Tetragonal ScPd4CuGa2 from first principles

ScPd4CuGa2 was derived from ScPd4ZnGa2 (P4/mmm) by replacing Zn by Cu.

How was it computed?
Our DFT code relaxed the cell in r2SCAN, with our DFT code's soft PAW datasets, plane waves to 500 eV, Gaussian smearing of 0.1 eV. A copy was also relaxed with the hybrid HSE06 (our DFT code) and PBEsol (our DFT code).

Computing times, on virtual CPUs of a shared AMD EPYC server
Method | k-points | One run
r2SCAN (our DFT code) | 8×8×6 | 52 s on 1 CPU
r2SCAN (GPAW) | 8×8×6 | not given
PBEsol (our DFT code) | 8×8×6 | 39 s on 1 CPU
r2SCAN+D3(BJ)-ATM (our DFT code) | 8×8×6 | 38 s on 1 CPU
OFR2 (VASP) | 8×8×6 | not given
HSE06 (our DFT code) | 7×7×5 | 40 s on 6 CPUs
One run is the wall time to compute the 8-atom cell from scratch, at fixed geometry with those k-points, plus any analysis of its bands, orbitals and charges, which differs between methods.

HSE06 tends to make a metal's bands too wide and its moments too large, so a GGA is often nearer to measurement. The density of states is a broadened average over interpolated bands, and can be 20% or more from the value at the Fermi level itself.

Where are the atoms?
data_ScPd4CuGa2
_symmetry_space_group_name_H-M 'P4/mmm'
_symmetry_Int_Tables_number 123
_cell_length_a 4.377
_cell_length_b 4.377
_cell_length_c 6.175
_cell_angle_alpha 90
_cell_angle_beta 90
_cell_angle_gamma 90
loop_
_atom_site_label
_atom_site_fract_x
_atom_site_fract_y
_atom_site_fract_z
Sc1 0 0 0
Cu1 0.5 0.5 0.5
Ga1 0 0 0.5
Ga2 0.5 0.5 0
Pd1 0 0.5 0.2605

What does the calculation predict?
Property | Method and value
Formation energy (eV/atom) | r2SCAN gives −0.668, HSE06 gives −0.816, PBEsol gives −0.669
Volume per atom (Å³) | r2SCAN gives 14.79, HSE06 gives 14.93, PBEsol gives 14.52
Bulk modulus (GPa) | HSE06 gives 144, PBEsol gives 162
Density of states at E_F (states/eV per atom) | r2SCAN gives 0.45, HSE06 gives 0.33, PBEsol gives 0.49
Highest phonon at Γ (cm⁻¹) | HSE06 gives 280, PBEsol gives 271

It has no band gap in r2SCAN. It has none in HSE06 either. The machine-learned potential MACE-MPA-0 has no result, as it relaxes the crystal to another structure.

What is known of its stability?
At 0 K, PBEsol finds an imaginary vibration in a supercell of 144 atoms, which may only come from too few k-points.